Tetragonal MoCu2Ag from first principles

MoCu2Ag was modelled from MoPt2Ag (P4/mmm) by replacing Pt by Cu.

Method
We optimised the atoms and lattice with plane-wave PBEsol in our DFT code, keeping the symmetry. For comparison we relaxed it with the machine-learned potential MACE-MPA-0.

Computing times, on virtual CPUs of a shared AMD EPYC server
Method | k-points | One run
PBEsol (our DFT code) | 14×14×5 | 20 s on 1 CPU
r2SCAN (our DFT code) | 14×14×5 | 42 s on 1 CPU
MS-B86bl (VASP) | 14×14×5 | not given
HSE06 (our DFT code) | 11×11×4 | 54 s on 2 CPUs
HISS+SOC (our DFT code) | 11×11×4 | 90 s on 12 CPUs
MACE-MPA-0 | n/a | under 1 s on 1 CPU
One run is the wall time to compute the 4-atom cell from scratch, at fixed geometry with those k-points, plus any analysis of its bands, orbitals and charges, which differs between methods.

The plasma energy is the unscreened one, from the bands' slopes on the Fermi surface, which was sampled on a fine grid of its own, and not on the k-mesh. It is not the plasmon's energy, which is shifted by transitions between bands. Among metals that have been measured, Drude fits to optical data mostly come within 10% of such values for simple and noble metals. They are up to about 40% lower for transition metals and their compounds, and lower still for strongly correlated ones. The mean over directions is a root mean square, and can be far from the value in any one direction: here the values in the basal plane and along c differ by a factor of up to 1.7. The resistivity is only the part that phonons cause in a perfect, ordered crystal, by the Boltzmann equation with harmonic phonons and no thermal expansion. In tests, half of 74 compounds measured 1.1 to 2 times r2SCAN's value, or 1.2 to 2.1 times PBEsol's, in part from their defects. A quarter measured more, carbides often several times as much, and a few about a third less than was computed. The mean over directions is the inverse of the mean conductivity, and is near a polycrystal's value.

Structure
The crystal is tetragonal (P4/mmm). Its primitive cell in JSON:
{"lattice_angstrom": [[2.6551, 0.0, 0.0], [0.0, 2.6551, 0.0], [0.0, 0.0, 7.7537]], "species": ["Mo", "Ag", "Cu", "Cu"], "fractional": [[0.0, 0.0, 0.0], [0.0, 0.0, 0.5], [0.5, 0.5, 0.2467], [0.5, 0.5, 0.7533]]}

Properties
Property | PBEsol | MACE-MPA-0
Formation energy (eV/atom) | 0.184 | 0.206
Volume per atom (Å³) | 13.66 | 14.40
Resistivity from phonons at 300 K (mean over directions), in μΩ cm | 11.7 | n/a
Drude plasma energy (mean over directions), in eV | 6.11 | n/a

It has no band gap in PBEsol. It has none in HSE06 or HISS+SOC either. The force field EAM has no result, as it relaxes the crystal to another structure.

Stability
At 0 K, PBEsol finds no imaginary vibration in a supercell of 200 atoms. In PBEsol it is unstable against its elements.